Computed properties of BaSrCdTeO6 (Cm)

This crystal was modelled from Sr2ZnTeO6 (C2/m) by replacing 50% of the Sr by Ba in an ordered pattern, then replacing Zn by Cd.

How was it computed?
We optimised the atoms and lattice with plane-wave PBEsol in our DFT code, keeping the symmetry. For comparison we relaxed it with the hybrid HSE06 (VASP) and the machine-learned potential SevenNet-0.

Computing times, on virtual CPUs of a shared AMD EPYC server
Method | k-points | One run
PBEsol (our DFT code) | 6×6×6 | 95 s on 1 CPU
mBEEF (VASP) | 6×6×6 | not given
r2SCAN (our DFT code) | 6×6×6 | 63 s on 1 CPU
RS-DDH (VASP) | 3×3×3 | not given
HSE06 (VASP) | 3×3×3 | not given
SevenNet-0 | n/a | under 1 s on 1 CPU
One run is the wall time to compute the 10-atom cell from scratch, at fixed geometry with those k-points, plus any analysis of its bands, orbitals and charges, which differs between methods. One run of RS-DDH (VASP) leaves out the run for its permittivity. Semilocal runs correct the energies, forces and stresses of HSE06 (VASP) for a coarse k-mesh, and a single run's time leaves them out.

Spin-orbit coupling is left out of the properties listed below, though the crystal holds Te. The HSE06 k-mesh is coarse, which can put its gap about 0.05 eV off.

Where are the atoms?
The crystal is monoclinic (Cm). Its primitive cell in extended XYZ format, in Å:
10
Lattice="5.028 -2.9088 0.01 5.028 2.9088 0.01 -3.4098 0 4.8212" pbc="T T T"
O 2 0 1.005
O 4.56 0 3.927
O 4.403 -1.323 1.487
O 2.309 1.411 3.286
O 2.309 -1.411 3.286
O 4.403 1.323 1.487
Cd 6.63 0 4.841
Ba -0.044 0 3.605
Sr 6.658 0 1.283
Te 3.324 0 2.419

Sr has 5 O at 2.54 to 2.62 Å; Cd has 6 O at 2.25 to 2.26 Å; Te has 6 O at 1.94 to 1.95 Å.

What does the calculation predict?
Property | Method and value
Band gap (eV) | PBEsol gives 1.60, HSE06 gives 3.28
Formation energy (eV/atom) | PBEsol gives −2.007, HSE06 gives −2.021, SevenNet-0 gives −1.966
Volume per atom (Å³) | PBEsol gives 14.12, HSE06 gives 14.25, SevenNet-0 gives 14.83
Harmonic-mean electron mass (m_e) | PBEsol gives 0.364, HSE06 gives 0.334
Mean electronic permittivity | PBEsol gives 4.55
Highest TO phonon at Γ (cm⁻¹) | PBEsol gives 688, SevenNet-0 gives 672

In PBEsol the gap is indirect; the valence edge is mainly O p.

What is known of its stability?
At 0 K, PBEsol finds it unstable against strain.